Relaxed structures from a DFT study of Mg on W's site in WO3 (P21/c)

They can include metastable forms and reference structures, such as a clean host or a free molecule. Learned potentials proposed many of the starting structures, and made any amorphous part.

A periodic cell (MgO120W39, charge +1, atomic moments summing to 0.9 μB), relaxed in r2SCAN:
160
Lattice="5.0934 -10.3897 7.7434 -10.3788 -5.1948 -7.7494 5.4774 -10.3897 -7.7316" pbc="T T T"
Mg -3.576 -14.083 -13.257
O -1.02 -16.55 -11.556
O -3.62 -14.848 -11.509
O -6.437 -11.307 -11.535
O -5.259 -13.21 -9.964
O 0.02 -18.44 -9.944
O -2.59 -18.009 -9.911
W 1.505 -14.267 -9.947
W -3.743 -14.222 -9.875
O 0.012 -13.242 -9.918
O -2.575 -12.842 -9.926
W -1.086 -22.008 -9.391
O -2.241 -20.61 -9.435
W -1.083 -16.838 -9.372
O 0.469 -15.853 -9.416
O -4.858 -15.821 -9.353
W -6.371 -11.616 -9.408
W -1.061 -11.617 -9.409
O -4.838 -10.622 -9.422
O -7.535 -10.228 -9.393
O -2.234 -10.237 -9.412
O -2.208 -15.436 -9.309
O 1.51 -19.211 -7.772
O -3.808 -13.962 -7.786
O 1.495 -14.012 -7.778
O -3.769 -8.789 -7.757
O -1.14 -22.407 -7.683
O -1.102 -17.295 -7.677
O -6.409 -12.033 -7.698
O -1.076 -12.048 -7.701
O 4.152 -12.03 -7.704
O -6.412 -6.765 -7.635
O -0.013 -25.248 -7.363
W 1.441 -19.608 -6.061
O -2.708 -15.818 -6.075
O 2.585 -15.834 -6.065
O -0.131 -15.42 -6.082
W 1.4 -14.471 -6.084
W -3.845 -14.409 -6.083
O -2.64 -10.669 -6.112
O 2.64 -10.592 -6.09
O 5.307 -10.142 -6.074
W -3.756 -9.282 -6.068
W 1.449 -9.164 -6.074
O 2.578 -21.023 -6.001
O -0.133 -20.528 -6.041
O 5.225 -15.383 -6.033
O -5.322 -10.207 -6.042
O -0.046 -10.229 -6.018
O -5.498 -4.959 -6.048
O 3.191 -23.647 -5.552
O -2.345 -18.417 -5.562
O -2.283 -13.234 -5.61
O -4.92 -12.799 -5.561
O 5.605 -12.759 -5.596
O -2.305 -8.036 -5.558
O 2.931 -7.983 -5.563
O -7.677 -7.758 -5.648
O 0.334 -7.601 -5.578
W -1.196 -22.131 -5.494
O 2.979 -18.408 -5.549
O 0.363 -17.986 -5.528
W -1.186 -17.037 -5.516
W 4.129 -17.005 -5.533
O 2.951 -13.277 -5.492
O 0.41 -12.83 -5.535
W -1.114 -11.85 -5.536
W 4.011 -11.864 -5.549
W -6.439 -11.788 -5.537
W -6.256 -6.639 -5.505
W -1.187 -6.589 -5.544
O 0.305 -23.03 -5.425
O -4.831 -7.646 -5.41
O -3.839 -14.59 -3.959
O 1.374 -19.814 -3.892
O 1.362 -14.689 -3.93
O 6.714 -14.57 -3.929
O 4.058 -11.355 -3.864
O -3.83 -9.504 -3.913
O 1.422 -9.437 -3.931
O -3.913 -4.269 -3.929
O 4.101 -21.765 -3.796
O -1.264 -16.599 -3.812
O 4.057 -16.585 -3.827
O -1.258 -11.461 -3.826
O -6.499 -11.399 -3.823
O -1.24 -6.196 -3.836
W -3.982 -14.269 -2.251
W 1.331 -19.416 -2.184
W 6.625 -19.415 -2.216
O 5.096 -18.418 -2.181
O -2.794 -18.033 -2.161
O 2.495 -18.024 -2.171
O 7.781 -18.018 -2.171
W 1.332 -14.237 -2.231
W 6.62 -14.207 -2.213
O -5.492 -13.263 -2.162
O -0.204 -13.249 -2.187
O 5.096 -13.207 -2.223
O 2.486 -12.846 -2.227
W -3.937 -9.051 -2.212
W 1.341 -9.029 -2.222
O -0.187 -8.038 -2.208
O -2.78 -7.652 -2.18
O 2.507 -7.641 -2.178
W 1.33 -3.849 -2.218
O -0.208 -2.871 -2.208
O -2.799 -2.463 -2.188
O -0.199 -18.413 -2.119
O -2.834 -12.886 -2.014
O -5.04 -15.894 -1.86
O 5.564 -21.015 -1.689
O 8.148 -20.627 -1.691
W 4.017 -16.818 -1.67
O 0.225 -15.827 -1.697
O 5.536 -15.804 -1.712
O 2.838 -15.435 -1.694
W 4.016 -11.626 -1.666
O -5.023 -10.646 -1.688
O 0.258 -10.637 -1.728
O -2.424 -10.261 -1.682
O 2.843 -10.248 -1.698
W -1.265 -6.443 -1.665
O 0.264 -5.453 -1.703
O -2.421 -5.047 -1.697
W -1.291 -16.822 -1.634
O -2.479 -15.444 -1.644
W -1.255 -11.642 -1.648
O 1.268 -14.01 -0.053
O 6.533 -13.956 -0.062
O 1.308 -8.783 -0.075
O 1.271 -3.591 -0.062
O 6.581 -19.18 -0.043
O 3.96 -17.215 0.042
O 3.925 -12.075 0.032
O -1.308 -6.846 0.045
O -4.289 -14.291 0.118
O -1.253 -11.999 0.069
O 7.617 -15.779 1.633
W 6.487 -14.39 1.643
W 1.252 -9.186 1.635
O 2.318 -15.836 1.692
O 4.935 -15.368 1.687
W 1.24 -14.367 1.661
O 2.4 -10.601 1.659
O 5 -10.205 1.696
O -0.276 -10.144 1.672
O 2.472 -5.291 1.711
W 1.241 -3.957 1.655
O 2.785 -13.26 2.131
O 5.442 -12.773 2.188
O 0.277 -12.74 2.181
W -1.312 -11.798 2.222
W 3.903 -11.804 2.175
O 2.764 -7.967 2.166
O 0.188 -7.584 2.175
O 6.49 -14.635 3.814
O 1.219 -9.426 3.808
O 3.784 -11.429 3.884
W 3.78 -11.674 6.036

A periodic cell (MgO48W15, charge -4), relaxed in r2SCAN:
64
Lattice="0 -10.3897 0 10.5708 0 0.0118 5.0934 -5.1948 7.7434" pbc="T T T"
O 4.04 -6.755 0.064
O 6.519 -3.696 0.065
O 9.349 -1.569 0.082
O 2.411 -10.73 1.704
O 4.991 -10.181 1.676
W 6.435 -9.091 1.715
W 9.199 -6.679 1.726
O 10.254 -4.949 1.661
W 1.153 -3.892 1.708
W 3.797 -1.427 1.698
O 7.603 -10.639 1.775
O 10.219 -10.195 1.83
Mg 1.29 -9.09 1.839
O 2.342 -5.429 1.753
O 7.675 -5.441 1.789
O 5.02 -5.011 1.89
W 6.574 -3.901 1.884
O 8.102 -8.1 2.132
O 2.936 -8.025 2.087
O 8.127 -2.831 2.114
W 9.181 -11.568 2.203
O 5.508 -7.578 2.22
O 10.727 -7.448 2.164
W 3.812 -6.502 2.217
O 2.832 -2.931 2.15
O 5.46 -2.361 2.169
O 10.776 -2.391 2.22
O 3.834 -11.335 3.877
O 6.505 -9.445 3.869
O 9.148 -6.202 3.884
O 11.785 -4.258 3.874
O 6.575 -4.107 3.903
O 9.131 -11.414 3.981
O 11.867 -9.318 3.996
O 3.758 -6.28 3.99
O 4.786 -13.238 5.497
O 12.786 -12.744 5.539
O 7.5 -7.545 5.538
O 10.169 -13.299 5.646
W 3.842 -11.512 5.627
W 6.604 -9.101 5.6
O 4.874 -8.117 5.639
O 10.101 -8.073 5.61
W 9.126 -6.318 5.641
W 11.89 -3.911 5.605
O 7.544 -12.675 5.658
W 11.674 -8.994 5.697
W 6.371 -14.129 5.77
O 12.799 -7.533 5.81
O 5.369 -5.485 5.939
O 5.395 -10.657 6.024
O 10.668 -10.665 6.026
O 10.682 -5.461 6.028
O 8.009 -4.965 6.006
W 9.21 -11.781 6.053
O 8.028 -10.152 6.053
O 13.276 -10.171 6.093
W 14.509 -6.585 6.065
O 13.308 -4.97 6.065
O 6.329 -14.036 7.553
O 11.667 -13.995 7.71
O 14.31 -12.053 7.693
O 6.396 -8.788 7.705
O 9.035 -6.868 7.678

A periodic cell (MgO48W15, atomic moments summing to 1.7 μB), relaxed in r2SCAN:
64
Lattice="0 -10.3897 0 10.5708 0 0.0118 5.0934 -5.1948 7.7434" pbc="T T T"
O 9.343 -6.905 0.022
O 4.044 -1.598 0.013
O 9.223 -1.625 0.015
O 3.937 -6.816 0.071
O 2.418 -9.518 0.451
O 2.226 -10.527 1.171
O 7.714 -5.403 1.455
W 6.521 -9.113 1.65
W 6.661 -3.965 1.59
W 1.216 -3.922 1.629
O 7.623 -10.561 1.698
O 10.245 -10.212 1.704
O 4.922 -10.14 1.663
O 2.451 -5.267 1.706
O 5.077 -4.91 1.663
O 10.286 -4.948 1.658
O 8.028 -2.776 2.127
O 2.737 -2.62 2.067
W 4.08 -11.794 2.195
W 9.265 -11.628 2.215
O 8.037 -7.977 2.153
O 5.47 -7.541 2.155
W 3.93 -6.511 2.23
W 9.2 -6.545 2.2
O 10.705 -2.398 2.207
Mg 11.698 -8.986 2.268
O 2.808 -7.875 2.318
O 10.707 -7.418 2.27
O 5.514 -2.389 2.326
O 6.574 -4.34 3.72
O 6.462 -9.413 3.803
O 11.803 -4.174 3.805
O 3.836 -11.315 3.876
O 3.984 -6.051 3.947
O 9.042 -6.096 3.901
O 9.127 -11.358 3.958
O 11.854 -9.7 4.01
W 6.471 -3.91 5.388
O 4.951 -13.24 5.505
O 12.895 -12.787 5.548
W 6.442 -9.007 5.513
O 4.934 -7.962 5.544
O 10.238 -7.999 5.492
O 7.634 -7.648 5.53
O 12.93 -7.619 5.476
W 11.731 -3.786 5.513
O 10.195 -13.181 5.551
W 11.815 -9.036 5.626
O 7.565 -12.901 5.674
O 5.343 -10.597 6.021
O 7.897 -10.253 6.045
W 9.185 -6.474 6.013
O 10.628 -5.383 5.984
O 7.919 -5.086 5.994
O 13.214 -5.017 6.043
W 14.446 -11.654 6.077
W 9.121 -11.601 6.106
W 14.418 -6.384 6.069
O 10.592 -10.569 6.172
O 13.257 -10.241 6.183
O 5.372 -5.323 6.184
O 11.679 -8.63 7.643
O 11.654 -13.957 7.671
O 6.369 -8.745 7.654

A periodic cell (MgO48W15, charge +2), relaxed in r2SCAN:
64
Lattice="0 -10.3897 0 10.5708 0 0.0118 5.0934 -5.1948 7.7434" pbc="T T T"
O 9.137 -6.707 0.017
O 1.255 -8.631 0.123
O 3.863 -6.884 0.086
O 3.978 -1.645 0.06
O 9.18 -1.617 0.095
O 10.625 -8.281 0.525
O 4.945 -4.927 1.536
O 2.378 -10.726 1.588
O 5.117 -10.232 1.695
W 6.591 -9.195 1.673
O 7.569 -5.41 1.748
O 10.343 -5.084 1.687
W 1.321 -4.051 1.683
W 6.32 -3.825 1.679
O 7.933 -10.574 1.78
O 10.703 -7.799 1.818
O 2.435 -5.474 1.822
O 5.613 -7.554 2.043
O 10.767 -2.361 2.007
W 3.734 -11.689 2.157
Mg 1.596 -9.146 2.239
O 8.123 -8.015 2.196
W 8.97 -6.412 2.155
O 2.822 -2.879 2.222
O 5.493 -2.327 2.192
W 9.107 -1.611 2.249
W 4.029 -6.614 2.273
O 8.085 -3.021 2.39
O 3.046 -8.027 2.482
O 6.484 -9.391 3.812
O 6.354 -4.311 3.787
O 11.693 -4.205 3.815
O 9.29 -11.497 3.925
O 3.791 -11.326 3.899
O 9.175 -6.186 3.886
O 11.583 -9.573 3.987
O 4.137 -6.138 3.966
O 7.575 -12.884 5.529
O 12.875 -12.823 5.51
W 6.549 -9.084 5.537
O 7.595 -7.614 5.55
O 12.896 -7.643 5.494
W 6.405 -3.864 5.471
W 11.813 -3.891 5.54
O 4.888 -13.229 5.628
W 11.684 -8.982 5.634
O 10.155 -7.987 5.623
O 10.22 -13.237 5.692
O 4.938 -8.042 5.691
O 7.925 -10.307 5.94
O 13.22 -5.101 5.935
W 14.373 -11.58 5.995
O 5.316 -10.614 5.999
W 9.19 -11.719 6.131
O 13.188 -10.211 6.073
W 14.481 -6.512 6.106
W 9.098 -6.407 6.102
O 10.581 -5.389 6.062
O 7.866 -5.031 6.101
O 10.574 -10.58 6.247
O 5.328 -5.381 6.196
O 11.821 -14.094 7.693
O 6.524 -8.926 7.704
O 11.745 -8.665 7.725

A periodic cell (MgO48W15, charge +2), relaxed in r2SCAN:
64
Lattice="0 -10.3897 0 10.5708 0 0.0118 5.0934 -5.1948 7.7434" pbc="T T T"
O 9.383 -6.812 0.047
O 6.705 -3.372 0.116
O 3.952 -1.458 0.083
O 10.116 -10.14 1.431
Mg 0.982 -8.971 1.474
W 6.447 -9.057 1.647
O 7.678 -5.463 1.585
O 5.053 -4.773 1.58
W 1.133 -3.835 1.645
O 7.534 -10.662 1.743
O 2.353 -5.518 1.677
O 4.973 -10.218 1.761
O 10.267 -4.977 1.775
O 8.008 -8.012 2.048
O 5.194 -7.64 1.964
W 4.034 -6.133 2.024
O 2.807 -2.791 2.009
O 10.747 -2.339 2.001
W 9.178 -11.467 2.068
W 6.862 -3.981 2.144
O 2.377 -10.294 2.167
W 9.267 -6.606 2.213
W 4.093 -1.473 2.165
O 8.231 -2.87 2.288
O 5.577 -2.399 2.275
O 10.777 -7.5 2.355
O 2.349 -9.892 3.467
O 9.33 -11.231 3.809
O 11.741 -9.477 3.808
O 6.487 -9.287 3.767
O 3.971 -6.114 3.784
O 6.555 -4.362 3.847
O 11.85 -4.122 3.757
O 3.862 -11.537 3.907
O 9.029 -6.251 3.918
O 7.638 -12.724 5.279
O 4.899 -13.196 5.502
O 10.219 -13.19 5.524
W 6.541 -9.075 5.508
O 4.923 -7.993 5.527
O 12.865 -7.599 5.506
W 11.839 -3.897 5.5
O 12.865 -12.791 5.65
O 7.58 -7.583 5.642
O 10.191 -8.017 5.67
W 6.496 -14.015 5.807
W 9.247 -11.66 5.938
O 5.324 -10.583 5.932
O 7.968 -10.218 5.865
O 10.612 -5.401 5.911
O 13.236 -5.047 5.909
W 3.969 -6.472 5.995
O 7.969 -4.967 5.986
W 14.396 -11.603 6.078
O 10.68 -10.543 6.052
O 13.22 -10.195 6.087
W 11.747 -8.848 6.136
W 9.078 -6.372 6.059
O 5.353 -5.337 6.105
O 6.665 -13.684 7.518
O 6.355 -8.891 7.642
O 11.622 -14.082 7.652
O 9.009 -11.934 7.667
O 14.275 -6.842 7.705

A periodic cell (MgO120W39, charge -1, atomic moments summing to 0.8 μB), relaxed in r2SCAN:
160
Lattice="5.0934 -10.3897 7.7434 -10.3788 -5.1948 -7.7494 5.4774 -10.3897 -7.7316" pbc="T T T"
Mg -3.526 -14.225 -13.472
O -3.774 -14.729 -11.573
O -1.024 -16.547 -11.543
O -6.326 -11.274 -11.536
O -2.589 -17.992 -9.954
O -2.564 -12.802 -9.986
O 0.023 -18.399 -9.909
W -3.745 -14.182 -9.923
W 1.54 -14.204 -9.938
O -5.271 -13.172 -9.918
O 0.024 -13.196 -9.909
O -2.223 -10.199 -9.458
W -1.068 -21.987 -9.402
O -2.234 -20.593 -9.448
W -1.069 -16.793 -9.414
O -4.849 -15.783 -9.353
O 0.461 -15.793 -9.405
O -2.228 -15.401 -9.394
W -6.347 -11.577 -9.415
W -1.054 -11.582 -9.42
O -4.824 -10.578 -9.403
O 0.48 -10.586 -9.388
O -7.522 -10.187 -9.424
O 1.548 -19.153 -7.785
O 1.527 -13.967 -7.781
O -3.762 -13.922 -7.791
O -3.743 -8.749 -7.812
O -1.115 -22.382 -7.695
O -1.148 -17.248 -7.712
O -6.43 -12.012 -7.71
O -1.141 -11.999 -7.714
O 4.172 -11.982 -7.674
O -6.433 -6.834 -7.707
O 0.217 -25.129 -7.236
O -0.068 -20.519 -6.069
W 1.485 -19.546 -6.073
O -2.696 -15.788 -6.079
O -0.14 -15.398 -6.147
W -3.838 -14.376 -6.091
W 1.335 -14.384 -6.08
O 2.874 -10.462 -6.06
O 0.108 -10.251 -6.056
O -5.323 -10.204 -6.109
W -3.912 -9.054 -6.085
W 1.498 -9.092 -6.073
O -5.335 -4.984 -6.064
O 2.633 -20.951 -6.015
O 2.574 -15.753 -6.008
O 5.197 -15.317 -6.047
O -2.587 -10.518 -6.01
O -7.956 -5.467 -6.018
O 5.682 -12.649 -5.66
O 0.367 -17.954 -5.567
O -2.306 -13.178 -5.569
O -4.922 -12.776 -5.569
O 0.361 -12.802 -5.597
O -4.89 -7.583 -5.633
O 0.371 -7.593 -5.625
W -6.612 -6.48 -5.55
O 3.138 -23.533 -5.461
O 0.363 -23.075 -5.458
W -1.097 -22.12 -5.495
O -2.327 -18.385 -5.528
O 2.977 -18.339 -5.541
W -1.184 -16.999 -5.541
W 4.128 -16.915 -5.534
W 4.018 -11.873 -5.538
W -6.437 -11.762 -5.55
W -1.229 -11.722 -5.549
O -7.57 -8.047 -5.518
O -2.294 -7.979 -5.538
O 2.969 -7.914 -5.521
W -1.189 -6.556 -5.548
O 2.962 -13.258 -5.42
O -3.859 -14.596 -3.966
O 1.391 -19.793 -3.917
O 1.311 -14.643 -3.919
O 6.649 -14.583 -3.92
O -3.898 -9.415 -3.931
O 1.434 -9.406 -3.928
O -3.889 -4.206 -3.917
O 4.178 -21.683 -3.796
O -1.22 -16.538 -3.842
O 4.098 -16.542 -3.814
O -1.208 -11.398 -3.815
O 4.125 -11.358 -3.849
O -6.481 -11.33 -3.845
O -1.172 -6.171 -3.834
W -3.957 -14.213 -2.251
W 1.347 -19.379 -2.208
W 6.64 -19.389 -2.212
O -0.183 -18.385 -2.186
O 5.114 -18.389 -2.162
O -2.79 -17.992 -2.226
O 2.512 -17.987 -2.209
O 7.8 -17.99 -2.2
W 1.337 -14.203 -2.216
W 6.632 -14.19 -2.206
O -5.48 -13.208 -2.212
O -0.196 -13.206 -2.151
O 5.099 -13.193 -2.177
O 2.494 -12.812 -2.244
W -3.932 -9.008 -2.224
W 1.372 -8.989 -2.219
O -0.172 -8.01 -2.182
O -2.767 -7.611 -2.213
O 2.514 -7.587 -2.216
W 1.344 -3.813 -2.219
O -0.197 -2.836 -2.166
O -2.776 -2.41 -2.17
O -2.81 -12.826 -2.085
O -5.008 -15.851 -1.834
O 8.17 -20.589 -1.705
W -1.276 -16.795 -1.663
W 4.028 -16.79 -1.67
O 0.245 -15.796 -1.669
O 5.547 -15.784 -1.671
O -2.446 -15.4 -1.676
O 2.855 -15.4 -1.713
W -1.24 -11.595 -1.654
W 4.036 -11.6 -1.674
O -5.015 -10.604 -1.693
O 0.271 -10.591 -1.693
O -2.42 -10.215 -1.711
O 2.86 -10.211 -1.723
W -1.25 -6.413 -1.67
O 0.275 -5.416 -1.681
O -2.41 -5.016 -1.723
O 1.336 -13.975 -0.061
O 6.597 -13.928 -0.064
O 1.371 -8.729 -0.075
O 1.339 -3.556 -0.06
O 6.671 -19.137 -0.047
O 3.945 -17.2 0.037
O -4.186 -14.15 -0.046
O 3.919 -12.028 0.028
O -1.336 -6.798 0.041
O -1.287 -11.972 0.062
W 6.529 -14.375 1.64
O -0.247 -10.103 1.63
W 1.273 -9.14 1.634
O 2.424 -15.772 1.717
O 7.691 -15.733 1.656
O 5.007 -15.368 1.654
W 1.241 -14.346 1.656
O 2.418 -10.557 1.682
O 5.014 -10.17 1.658
O 2.4 -5.377 1.676
W 1.278 -3.944 1.651
O 0.285 -12.717 2.148
O 0.179 -7.53 2.144
O 2.818 -13.203 2.172
O 5.472 -12.743 2.163
W -1.3 -11.75 2.228
W 3.926 -11.778 2.192
O 2.783 -7.96 2.213
O 6.467 -14.613 3.815
O 1.198 -9.4 3.812
O 3.847 -11.387 3.904
W 3.831 -11.609 6.066

A periodic cell (MgO48W15, charge +1, atomic moments summing to 0.9 μB), relaxed in r2SCAN:
64
Lattice="0 -10.3897 0 10.5708 0 0.0118 5.0934 -5.1948 7.7434" pbc="T T T"
O 9.097 -6.683 0.037
O 1.298 -8.654 0.125
O 3.874 -6.892 0.087
O 3.981 -1.632 0.068
O 9.191 -1.617 0.101
O 10.646 -8.343 0.512
O 4.939 -4.937 1.542
O 2.38 -10.726 1.631
O 5.112 -10.231 1.717
W 6.585 -9.19 1.686
O 10.318 -5.035 1.702
W 1.308 -4.048 1.691
W 6.329 -3.848 1.693
O 7.916 -10.571 1.768
O 10.711 -7.768 1.836
O 2.411 -5.485 1.807
O 7.582 -5.412 1.792
O 10.777 -2.332 2.032
O 5.601 -7.546 2.074
W 8.993 -6.433 2.148
W 3.737 -11.696 2.176
Mg 1.567 -9.127 2.227
O 8.107 -8.019 2.192
O 2.826 -2.893 2.228
O 5.501 -2.343 2.197
W 9.112 -1.598 2.249
W 4.011 -6.616 2.279
O 8.09 -3.01 2.403
O 3.04 -8.037 2.493
O 6.492 -9.403 3.825
O 6.349 -4.302 3.802
O 11.713 -4.207 3.825
O 9.27 -11.465 3.923
O 3.804 -11.346 3.916
O 9.211 -6.223 3.883
O 11.585 -9.548 3.983
O 4.107 -6.122 3.971
O 7.572 -12.869 5.525
O 12.86 -12.804 5.53
O 12.87 -7.606 5.511
W 6.399 -3.842 5.489
O 4.885 -13.227 5.647
W 6.558 -9.101 5.555
W 11.687 -8.975 5.633
O 10.136 -8.011 5.648
O 7.576 -7.608 5.562
W 11.827 -3.898 5.554
O 10.21 -13.244 5.679
O 4.922 -8.044 5.683
W 14.353 -11.564 6.042
O 5.316 -10.613 6.024
O 7.936 -10.293 5.957
O 13.203 -10.175 6.048
O 13.232 -5.074 5.958
W 9.203 -11.735 6.13
W 14.494 -6.521 6.108
W 9.095 -6.406 6.103
O 10.593 -5.403 6.058
O 7.878 -5.027 6.09
O 10.587 -10.597 6.238
O 5.333 -5.387 6.193
O 11.784 -14.084 7.702
O 6.51 -8.906 7.711
O 11.747 -8.679 7.74

A periodic cell (MgO48W15, charge +1, net moment 1 μB), relaxed in HSE06:
64
Lattice="0 -10.3897 0 10.5708 0 0.0118 5.0934 -5.1948 7.7434" pbc="T T T"
O 3.928 -6.734 0.038
O 9.21 -1.571 0.029
O 9.603 -6.804 0.091
O 4.282 -1.526 0.067
O 1.021 -9.195 0.178
O 10.4 -9.654 0.419
O 7.793 -5.443 1.513
W 6.644 -4.117 1.648
O 7.681 -10.586 1.739
O 10.36 -10.103 1.691
W 6.514 -8.937 1.709
O 5.109 -5.016 1.688
W 1.188 -3.751 1.684
O 4.998 -10.169 1.841
O 2.47 -5.21 1.782
O 10.365 -4.918 1.88
O 2.756 -2.458 1.913
O 8.127 -7.986 2.025
O 2.965 -7.977 2.077
O 5.492 -7.517 2.097
O 10.714 -2.274 2.069
W 4.231 -11.824 2.242
W 9.005 -11.746 2.178
W 3.784 -6.447 2.181
O 8.102 -2.877 2.221
Mg 11.955 -8.964 2.272
W 9.332 -6.553 2.262
O 10.778 -7.478 2.425
O 5.595 -2.507 2.382
O 6.6 -9.239 3.82
O 6.696 -4.411 3.79
O 11.935 -3.927 3.82
O 3.889 -11.484 3.924
O 9.139 -11.375 3.876
O 3.821 -6.204 3.908
O 9.012 -6.212 3.945
O 11.97 -9.711 4.009
W 6.471 -8.945 5.538
W 6.55 -4.179 5.498
W 11.761 -3.73 5.546
O 5.095 -13.239 5.615
O 10.29 -13.086 5.574
O 4.982 -7.952 5.568
O 10.347 -7.987 5.598
O 12.921 -7.699 5.607
O 7.622 -12.909 5.671
W 11.863 -9.382 5.705
O 7.693 -7.614 5.743
O 13.007 -12.814 5.788
O 5.396 -10.56 5.913
O 5.318 -5.454 5.86
O 10.649 -5.318 5.852
O 7.937 -10.222 6.008
W 14.216 -6.518 6.034
O 13.215 -5.031 6.022
W 4.086 -11.79 6.099
W 8.938 -11.705 6.069
O 10.587 -10.593 6.096
W 9.347 -6.578 6.063
O 7.972 -5.06 6.15
O 13.325 -10.299 6.22
O 11.61 -14.038 7.718
O 6.322 -8.835 7.696
O 11.718 -8.741 7.742

A periodic cell (MgO48W15, net moment 2 μB), relaxed in HSE06:
64
Lattice="0 -10.3897 0 10.5708 0 0.0118 5.0934 -5.1948 7.7434" pbc="T T T"
O 3.768 -6.888 0.045
O 3.995 -1.578 0.044
O 9.161 -1.594 0.016
O 0.929 -8.86 0.127
O 9.338 -6.788 0.08
O 10.524 -9.403 0.571
O 5.001 -5.052 1.456
W 6.424 -3.997 1.598
W 6.622 -9.084 1.694
O 7.701 -5.298 1.671
W 1.303 -3.913 1.671
O 2.599 -10.551 1.753
O 8.102 -10.411 1.777
O 5.302 -10.315 1.758
O 2.418 -5.343 1.787
O 10.335 -4.914 1.771
O 5.463 -7.626 2.022
O 10.754 -2.199 1.98
O 5.441 -2.497 2.117
W 3.868 -11.681 2.218
O 8.026 -7.861 2.199
W 3.917 -6.57 2.199
O 2.765 -2.776 2.187
W 9.089 -11.896 2.267
O 2.858 -7.917 2.339
O 10.654 -7.551 2.348
W 9.256 -6.49 2.274
O 8.013 -2.853 2.316
Mg 11.984 -9.078 2.371
O 6.388 -4.351 3.718
O 6.53 -9.352 3.832
O 11.707 -4.075 3.833
O 4.047 -6.15 3.889
O 9.243 -11.49 3.966
O 3.922 -11.425 3.953
O 9.084 -6.086 3.974
O 11.558 -9.731 4.079
O 12.935 -7.722 5.435
W 6.444 -3.91 5.38
O 7.609 -12.95 5.497
W 6.484 -9.026 5.539
O 4.984 -13.241 5.641
O 12.958 -12.869 5.614
O 4.945 -8.016 5.616
O 10.23 -7.944 5.615
O 7.637 -7.654 5.603
W 11.765 -3.814 5.552
O 10.259 -13.174 5.717
W 11.708 -9.024 5.664
O 13.159 -5.142 5.912
O 5.325 -10.574 6.03
O 7.875 -10.318 5.971
W 14.403 -6.475 6.048
O 5.289 -5.397 6.048
O 10.561 -5.331 6.05
W 9.112 -11.653 6.119
W 14.432 -11.612 6.116
O 13.198 -10.298 6.115
W 9.118 -6.398 6.096
O 7.817 -5.066 6.113
O 10.514 -10.565 6.289
O 11.829 -14.072 7.714
O 6.462 -8.84 7.695
O 11.763 -8.691 7.661

A periodic cell (MgO48W15, charge -1, net moment 1 μB), relaxed in HSE06:
64
Lattice="0 -10.3897 0 10.5708 0 0.0118 5.0934 -5.1948 7.7434" pbc="T T T"
O 3.949 -6.825 0.01
O 4.06 -1.587 0.011
O 9.327 -6.709 0.075
O 10.303 -9.475 0.518
O 5.01 -4.983 1.549
O 10.394 -10.205 1.585
W 6.458 -3.929 1.587
O 2.613 -10.571 1.676
O 7.85 -10.501 1.709
W 6.617 -9.128 1.66
O 2.435 -5.367 1.711
O 7.697 -5.263 1.675
W 1.316 -3.956 1.653
O 5.196 -10.226 1.771
O 10.335 -4.919 1.773
Mg 11.927 -9.063 2.097
O 8.054 -7.893 2.134
O 5.508 -7.569 2.1
O 2.795 -2.801 2.141
O 5.484 -2.413 2.102
O 10.759 -2.347 2.101
W 9.186 -11.826 2.202
W 3.858 -11.682 2.202
O 2.869 -7.915 2.175
W 3.97 -6.585 2.194
O 8.051 -2.775 2.197
O 10.68 -7.473 2.313
W 9.241 -6.494 2.252
O 6.444 -4.234 3.75
O 6.574 -9.332 3.827
O 11.826 -4.143 3.839
O 3.897 -11.445 3.947
O 9.222 -11.389 3.898
O 3.98 -6.159 3.901
O 11.762 -9.562 3.973
O 9.04 -6.089 3.963
W 6.485 -3.876 5.427
W 6.485 -9.005 5.532
O 10.252 -7.92 5.537
O 12.962 -7.643 5.499
W 11.78 -3.8 5.543
O 10.292 -13.138 5.579
O 7.661 -12.904 5.557
O 12.988 -12.852 5.628
W 11.746 -8.974 5.59
O 4.968 -7.994 5.572
O 7.648 -7.626 5.625
O 5.046 -13.226 5.753
O 5.358 -10.568 5.984
O 7.924 -10.278 5.992
W 14.44 -6.425 6.049
O 5.376 -5.4 6.011
O 10.599 -5.324 5.999
O 13.224 -5.084 5.993
W 9.153 -11.611 6.068
W 14.436 -11.585 6.105
O 10.587 -10.536 6.133
O 13.239 -10.247 6.089
W 9.134 -6.385 6.066
O 7.876 -5.018 6.166
O 11.721 -8.695 7.631
O 11.73 -14.022 7.68
O 6.433 -8.831 7.677
O 14.343 -6.813 7.75

A periodic cell (MgO48W15, charge -2), relaxed in HSE06:
64
Lattice="0 -10.3897 0 10.5708 0 0.0118 5.0934 -5.1948 7.7434" pbc="T T T"
O 3.807 -6.812 0.105
O 2.627 -10.573 1.619
O 5.28 -10.269 1.646
O 7.751 -5.211 1.631
W 1.305 -3.895 1.635
W 6.635 -9.085 1.654
O 5.044 -5.016 1.67
O 10.331 -4.85 1.654
O 8.034 -10.376 1.816
O 2.401 -5.356 1.782
Mg 1.299 -9.082 1.898
O 5.513 -2.396 1.939
O 5.449 -7.629 2.03
W 6.452 -3.99 2.043
O 8.108 -2.668 2.044
O 10.821 -2.241 2.031
W 3.885 -11.682 2.089
O 8.024 -7.816 2.141
O 10.694 -7.406 2.056
W 9.25 -6.45 2.149
O 2.826 -2.804 2.138
W 3.874 -6.619 2.197
W 9.237 -11.74 2.336
O 2.817 -7.973 2.339
O 10.382 -9.956 2.856
O 3.983 -11.422 3.826
O 11.471 -9.853 3.843
O 6.496 -9.361 3.8
O 6.503 -4.129 3.798
O 11.667 -4.097 3.806
O 3.97 -6.195 3.894
O 9.178 -6.092 3.877
O 9.102 -11.766 4.071
O 10.181 -8.018 5.439
O 4.846 -13.231 5.549
O 12.87 -12.825 5.511
W 6.482 -9.02 5.51
O 12.896 -7.678 5.493
O 7.604 -7.626 5.5
W 11.744 -3.823 5.527
O 4.922 -8.053 5.627
O 7.532 -12.868 5.704
O 10.196 -13.27 5.797
O 13.186 -10.269 5.788
W 11.666 -9.006 5.796
W 6.353 -14.202 5.942
O 5.343 -5.481 5.889
O 13.209 -5.071 5.893
W 14.41 -11.599 5.967
O 5.331 -10.59 5.976
O 7.91 -10.277 5.957
W 14.392 -6.466 6.018
W 9.135 -6.402 5.973
O 10.651 -5.421 6.006
O 7.932 -5.06 5.987
W 9.08 -11.685 6.134
O 10.529 -10.66 6.156
O 11.672 -8.841 7.537
O 6.227 -14.123 7.658
O 11.867 -14.044 7.677
O 14.289 -11.881 7.682
O 6.508 -8.813 7.655
O 9.088 -6.834 7.663
O 14.393 -6.614 7.751
